Relaxed structures: CoNi2InSb

Films of CoNi2InSb with (11-20) faces were cut to different thicknesses. Each has the bulk's composition, and bare surfaces. Indices refer to the conventional cell of the ordered crystal (P-6m2). The in-plane lattice was held at the bulk's, and all atoms relaxed.

CoNi2InSb (P-6m2), relaxed in r2SCAN+rVV10 (our DFT code):
{"group": "P-6m2", "cell": {"a": 4.125, "c": 5.122}, "sites": [["Co", "1b", 0, 0, 0.5], ["In", "1a", 0, 0, 0], ["Ni", "2h", "1/3", "2/3", 0.2575], ["Sb", "1f", "2/3", "1/3", 0.5]]}

CoNi2InSb (P-6m2), relaxed in optB88-vdW (SIESTA):
{"group": "P-6m2", "cell": {"a": 4.221, "c": 5.22}, "sites": [["Co", "1b", 0, 0, 0.5], ["In", "1a", 0, 0, 0], ["Ni", "2h", "1/3", "2/3", 0.2552], ["Sb", "1f", "2/3", "1/3", 0.5]]}

The (11-20) surface of CoNi2InSb (P-6m2), 4.1 Å film, relaxed in r2SCAN (our DFT code):
10
Lattice="5.1459 0 0 0 7.1704 0 0 0 15.0624" pbc="T T F"
Sb 2.573 6.116 6.254
In 0 3.397 6.434
Co 2.573 3.499 6.564
Ni 1.357 1.262 6.871
Ni 3.789 1.262 6.871
Ni 1.357 4.847 8.191
Ni 3.789 4.847 8.191
Co 2.573 7.085 8.499
In 0 6.982 8.628
Sb 2.573 2.531 8.808

The (11-20) surface of CoNi2InSb (P-6m2), 4.1 Å film, relaxed in PBEsol (our DFT code):
10
Lattice="5.1185 0 0 0 7.1438 0 0 0 15.0624" pbc="T T F"
Sb 2.559 6.088 6.264
In 0 3.395 6.434
Co 2.559 3.482 6.561
Ni 1.341 1.257 6.866
Ni 3.778 1.257 6.866
Ni 1.341 4.829 8.197
Ni 3.778 4.829 8.197
Co 2.559 7.053 8.501
In 0 6.967 8.629
Sb 2.559 2.516 8.798

The (11-20) surface of CoNi2InSb (P-6m2), 4.1 Å film, relaxed in r2SCAN+rVV10 (our DFT code):
10
Lattice="5.123 0 0 0 7.1451 0 0 0 15.0624" pbc="T T F"
Sb 2.562 6.093 6.255
In 0 3.391 6.427
Co 2.562 3.487 6.564
Ni 1.346 1.255 6.867
Ni 3.777 1.255 6.867
Ni 1.346 4.827 8.195
Ni 3.777 4.827 8.195
Co 2.562 7.06 8.499
In 0 6.964 8.636
Sb 2.562 2.521 8.808

The (11-20) surface of CoNi2InSb (P-6m2), 4.1 Å film, relaxed in optB88-vdW (SIESTA):
10
Lattice="5.2195 0 0 0 7.3113 0 0 0 15.0624" pbc="T T F"
Sb 2.61 6.263 6.16
In 0 3.455 6.332
Co 2.61 3.531 6.588
Ni 1.374 1.296 6.913
Ni 3.846 1.296 6.913
Ni 1.374 4.951 8.15
Ni 3.846 4.951 8.15
Co 2.61 7.187 8.474
In 0 7.111 8.73
Sb 2.61 2.607 8.903

The (11-20) surface of CoNi2InSb (P-6m2), 6.2 Å film, relaxed in r2SCAN (our DFT code):
15
Lattice="5.1459 0 0 0 7.1704 0 0 0 17.1247" pbc="T T F"
Sb 2.573 6.04 6.378
Co 2.573 3.568 6.478
In 0 3.498 6.617
Ni 1.341 1.23 6.697
Ni 3.805 1.23 6.697
Sb 2.573 2.447 8.562
Ni 1.367 4.801 8.562
Ni 3.779 4.801 8.562
In 0 7.043 8.562
Co 2.573 7.141 8.562
Ni 1.341 1.23 10.428
Ni 3.805 1.23 10.428
In 0 3.498 10.507
Co 2.573 3.568 10.646
Sb 2.573 6.04 10.746

The (11-20) surface of CoNi2InSb (P-6m2), 6.2 Å film, relaxed in PBEsol (our DFT code):
15
Lattice="5.1185 0 0 0 7.1438 0 0 0 17.1247" pbc="T T F"
Sb 2.559 6.018 6.383
Co 2.559 3.552 6.48
In 0 3.492 6.627
Ni 1.327 1.224 6.698
Ni 3.791 1.224 6.698
Sb 2.559 2.434 8.562
Ni 1.357 4.784 8.562
Ni 3.762 4.784 8.562
In 0 7.02 8.562
Co 2.559 7.109 8.562
Ni 1.327 1.224 10.426
Ni 3.791 1.224 10.426
In 0 3.492 10.498
Co 2.559 3.552 10.645
Sb 2.559 6.018 10.741

The (11-20) surface of CoNi2InSb (P-6m2), 6.2 Å film, relaxed in r2SCAN+rVV10 (our DFT code):
15
Lattice="5.123 0 0 0 7.1451 0 0 0 17.1247" pbc="T T F"
Sb 2.562 6.02 6.378
Co 2.562 3.552 6.479
In 0 3.492 6.621
Ni 1.331 1.225 6.698
Ni 3.792 1.225 6.698
Sb 2.562 2.437 8.562
Ni 1.36 4.782 8.562
Ni 3.763 4.782 8.562
In 0 7.018 8.562
Co 2.562 7.113 8.562
Ni 1.331 1.225 10.427
Ni 3.792 1.225 10.427
In 0 3.492 10.504
Co 2.562 3.552 10.646
Sb 2.562 6.02 10.746

The (11-20) surface of CoNi2InSb (P-6m2), 6.2 Å film, relaxed in optB88-vdW (SIESTA):
15
Lattice="5.2195 0 0 0 7.3113 0 0 0 17.1247" pbc="T T F"
Sb 2.61 6.181 6.288
Co 2.61 3.654 6.449
In 0 3.578 6.54
Ni 1.344 1.246 6.662
Ni 3.875 1.246 6.662
Sb 2.61 2.476 8.562
Ni 1.391 4.891 8.562
Ni 3.829 4.891 8.562
In 0 7.168 8.562
Co 2.61 7.252 8.562
Ni 1.344 1.246 10.463
Ni 3.875 1.246 10.463
In 0 3.578 10.585
Co 2.61 3.654 10.676
Sb 2.61 6.181 10.837

The (11-20) surface of CoNi2InSb (P-6m2), 8.2 Å film, spin-polarized, relaxed in r2SCAN (our DFT code):
20
Lattice="5.1459 0 0 0 7.1704 0 0 0 19.1871" pbc="T T F"
Sb 2.573 6.073 6.264
Co 2.573 3.547 6.458
In 0 3.5 6.596
Ni 1.308 1.234 6.697
Ni 3.838 1.234 6.697
Ni 1.346 4.784 8.493
Ni 3.8 4.784 8.493
Co 2.573 7.156 8.462
Sb 2.573 2.399 8.633
In 0 7.115 8.673
In 0 3.53 10.514
Sb 2.573 5.984 10.554
Ni 1.346 1.199 10.694
Ni 3.8 1.199 10.694
Co 2.573 3.571 10.726
Ni 1.308 4.82 12.49
Ni 3.838 4.82 12.49
In 0 7.085 12.591
Co 2.573 7.132 12.729
Sb 2.573 2.488 12.923

The (11-20) surface of CoNi2InSb (P-6m2), 8.2 Å film, spin-polarized, relaxed in PBEsol (our DFT code):
20
Lattice="5.1185 0 0 0 7.1438 0 0 0 19.1871" pbc="T T F"
Sb 2.559 5.991 6.306
Co 2.559 3.502 6.508
In 0 3.477 6.609
Ni 1.323 1.223 6.699
Ni 3.796 1.223 6.699
Ni 1.332 4.796 8.492
Ni 3.786 4.796 8.492
Co 2.559 7.131 8.454
Sb 2.559 2.407 8.645
In 0 7.125 8.683
In 0 3.553 10.504
Sb 2.559 5.979 10.542
Ni 1.332 1.224 10.695
Ni 3.786 1.224 10.695
Co 2.559 3.559 10.733
Ni 1.323 4.795 12.488
Ni 3.796 4.795 12.488
In 0 7.049 12.578
Co 2.559 7.074 12.679
Sb 2.559 2.419 12.882

The (11-20) surface of CoNi2InSb (P-6m2), 8.2 Å film, spin-polarized, relaxed in r2SCAN+rVV10 (our DFT code):
20
Lattice="5.123 0 0 0 7.1451 0 0 0 19.1871" pbc="T T F"
Sb 2.562 6.046 6.269
Co 2.562 3.528 6.46
In 0 3.496 6.601
Ni 1.3 1.229 6.701
Ni 3.823 1.229 6.701
Ni 1.339 4.768 8.5
Ni 3.784 4.768 8.5
Co 2.562 7.13 8.462
Sb 2.562 2.394 8.634
In 0 7.092 8.679
In 0 3.519 10.508
Sb 2.562 5.966 10.553
Ni 1.339 1.196 10.687
Ni 3.784 1.196 10.687
Co 2.562 3.557 10.726
Ni 1.3 4.801 12.486
Ni 3.823 4.801 12.486
In 0 7.069 12.586
Co 2.562 7.101 12.727
Sb 2.562 2.473 12.918

The (11-20) surface of CoNi2InSb (P-6m2), 8.2 Å film, spin-polarized, relaxed in optB88-vdW (SIESTA):
20
Lattice="5.2195 0 0 0 7.3113 0 0 0 19.1871" pbc="T T F"
Sb 2.61 6.127 6.15
In 0 3.562 6.503
Co 2.61 3.574 6.471
Ni 1.349 1.254 6.64
Ni 3.871 1.254 6.64
Ni 1.357 4.915 8.445
Ni 3.863 4.915 8.445
Co 2.61 7.288 8.357
Sb 2.61 2.463 8.662
In 0 7.299 8.677
In 0 3.644 10.51
Sb 2.61 6.119 10.525
Ni 1.357 1.259 10.742
Ni 3.863 1.259 10.742
Co 2.61 3.632 10.83
Ni 1.349 4.909 12.547
Ni 3.871 4.909 12.547
In 0 7.217 12.684
Co 2.61 7.229 12.716
Sb 2.61 2.471 13.037
